Relaxed structures: Ti3Pd4In2

Films of Ti3Pd4In2 were cut with (0001) or (10-10) faces. Each has the bulk's composition, and bare surfaces. Indices refer to the conventional cell of the ordered crystal (P-3m1). The in-plane lattice was held at the bulk's, and all atoms relaxed.

Ti3Pd4In2 (P-3m1), spin-polarized, relaxed in r2SCAN+D3(BJ):
{"group": "P-3m1", "cell": {"a": 4.468, "c": 8.44}, "sites": [["In", "2d", "1/3", "2/3", 0.7748], ["Pd", "2c", 0, 0, 0.3365], ["Pd", "2d", "1/3", "2/3", 0.0963], ["Ti", "1a", 0, 0, 0], ["Ti", "2d", "1/3", "2/3", 0.4304]]}

The (0001) surface of Ti3Pd4In2 (P-3m1), 8.5 Å film, spin-polarized, relaxed in r2SCAN:
9
Lattice="4.4952 0 0 -2.2476 3.893 0 0 0 20.2625" pbc="T T F"
Ti 2.248 1.298 6.775
Pd 0 0 7.135
In 0 2.595 8.126
Pd 2.248 1.298 9.362
Ti 0 0 10.131
Pd 0 2.595 10.9
In 2.248 1.298 12.136
Pd 0 0 13.127
Ti 0 2.595 13.488

The (0001) surface of Ti3Pd4In2 (P-3m1), 8.5 Å film, spin-polarized, relaxed in PBEsol:
9
Lattice="4.4427 0 0 -2.2214 3.8475 0 0 0 20.2625" pbc="T T F"
Ti 2.221 1.283 6.747
Pd 0 0 7.155
In 0 2.565 8.14
Pd 2.221 1.283 9.358
Ti 0 0 10.131
Pd 0 2.565 10.905
In 2.221 1.283 12.123
Pd 0 0 13.108
Ti 0 2.565 13.515

The (10-10) surface of Ti3Pd4In2 (P-3m1), 7.7 Å film, spin-polarized, relaxed in r2SCAN+D3(BJ):
18
Lattice="4.468 0 0 0 8.4395 0 0 0 19.4125" pbc="T T F"
In 0 6.604 6.53
Pd 0 0.883 6.755
Ti 0 3.657 6.783
Pd 2.234 5.336 7.588
Pd 2.234 2.543 7.651
Ti 2.234 8.269 7.678
Ti 0 4.863 9.112
In 0 1.977 9.243
Pd 0 7.686 9.196
Pd 2.234 0.754 10.216
In 2.234 6.462 10.17
Ti 2.234 3.576 10.301
Ti 0 0.171 11.734
Pd 0 3.104 11.825
Pd 0 5.896 11.761
Ti 2.234 4.783 12.63
Pd 2.234 7.557 12.658
In 2.234 1.835 12.883
